Relaxed structures: Mn3CuZn4

Biaxial strain was applied to Mn3CuZn4 in the (111) plane. Positive strain is tensile. The atoms and the rest of the lattice relaxed, so that the only stress is the imposed one.

Mn3CuZn4 (Im-3m), -1% biaxial strain in the (111) plane, spin-polarized, relaxed in PBE (Quantum ESPRESSO) (doubtful):
{"group": "R-3m", "cell": {"a": 8.413, "c": 5.217}, "sites": [["Cu", "3a", 0, 0, 0], ["Mn", "9e", 0, 0.5, 0], ["Zn", "3b", 0, 0, 0.5], ["Zn", "9d", 0, 0.5, 0.5]]}

Mn3CuZn4 (Im-3m), -2% biaxial strain in the (111) plane, spin-polarized, relaxed in PBE (Quantum ESPRESSO) (doubtful):
{"group": "R-3m", "cell": {"a": 8.328, "c": 5.234}, "sites": [["Cu", "3a", 0, 0, 0], ["Mn", "9e", 0, 0.5, 0], ["Zn", "3b", 0, 0, 0.5], ["Zn", "9d", 0, 0.5, 0.5]]}

Mn3CuZn4 (Im-3m), -3% biaxial strain in the (111) plane, spin-polarized, relaxed in PBE (Quantum ESPRESSO) (doubtful):
{"group": "R-3m", "cell": {"a": 8.243, "c": 5.254}, "sites": [["Cu", "3a", 0, 0, 0], ["Mn", "9e", 0, 0.5, 0], ["Zn", "3b", 0, 0, 0.5], ["Zn", "9d", 0, 0.5, 0.5]]}

Mn3CuZn4 (Im-3m), -3% biaxial strain in the (111) plane, other dimensions held, spin-polarized, relaxed in PBE (Quantum ESPRESSO) (doubtful):
{"group": "R-3m", "cell": {"a": 8.243, "c": 5.204}, "sites": [["Cu", "3a", 0, 0, 0], ["Mn", "9e", 0, 0.5, 0], ["Zn", "3b", 0, 0, 0.5], ["Zn", "9d", 0, 0.5, 0.5]]}
